Triclinic Pd2Co13 from first principles

Pd2Co13 was modelled from Pd2Cu13 (P-1) by replacing Cu by Co.

We optimised the atoms and lattice with plane-wave r2SCAN in our DFT code, keeping the symmetry. We then ran the hybrid HSE06 (our DFT code) on the result. For comparison we relaxed it with PBEsol (our DFT code) and the machine-learned potential PET-OMat-S.

Computing times, on virtual CPUs of a shared AMD EPYC server
Method | k-points | One run
r2SCAN (our DFT code) | 6×6×6 | 3.7 min on 8 CPUs
r2SCAN (VASP) | 6×6×6 | not given
PBEsol (our DFT code) | 6×6×6 | 3.6 min on 2 CPUs
HSE06 (our DFT code) | 6×6×6 | 6.5 min on 16 CPUs
PET-OMat-S | n/a | under 1 s on 1 CPU
One run is the wall time to compute the 15-atom cell from scratch, at fixed geometry with those k-points, plus any analysis of its bands, orbitals and charges, which differs between methods.

r2SCAN tends to overstate a metal's moments. HSE06 tends to make a metal's bands too wide and its moments too large, so a GGA is often nearer to measurement. The density of states is a broadened average over interpolated bands, and can be 20% or more from the value at the Fermi level itself. The spins were started parallel, and another order may lie lower.

The crystal is triclinic, P-1 (No. 2), with a = 5.614 Å, b = 5.691 Å, c = 6.185 Å, α = 68.5°, β = 69.0°, γ = 84.1°. Its sites are Co 1a (0, 0, 0), 2i (0.071, 0.747, 0.395), 2i (0.203, 0.190, 0.205), 2i (0.730, 0.059, 0.401), 2i (0.344, 0.673, 0.001), 2i (0.392, 0.395, 0.395), 2i (0.473, 0.128, 0.797); Pd 2i (0.139, 0.468, 0.792).

Property | Method and value
Formation energy (eV/atom) | r2SCAN gives 0.024, PBEsol gives 0.056, PET-OMat-S gives 0.044
Spin moment per atom (μB) | r2SCAN gives 1.66, HSE06 gives 1.77, PBEsol gives 1.48
Volume per atom (Å³) | r2SCAN gives 11.43, PBEsol gives 11.06, PET-OMat-S gives 11.54
Bulk modulus (GPa) | PET-OMat-S gives 178
Density of states within 0.4 eV of E_F (states/eV per atom) | r2SCAN gives 0.84, HSE06 gives 0.29, PBEsol gives 1.07

It has no band gap in r2SCAN, and the states at the Fermi level are mainly Co d. It has none in HSE06 either.

At 0 K, PET-OMat-S finds no imaginary vibration at the zone centre. In r2SCAN it is unstable against its elements.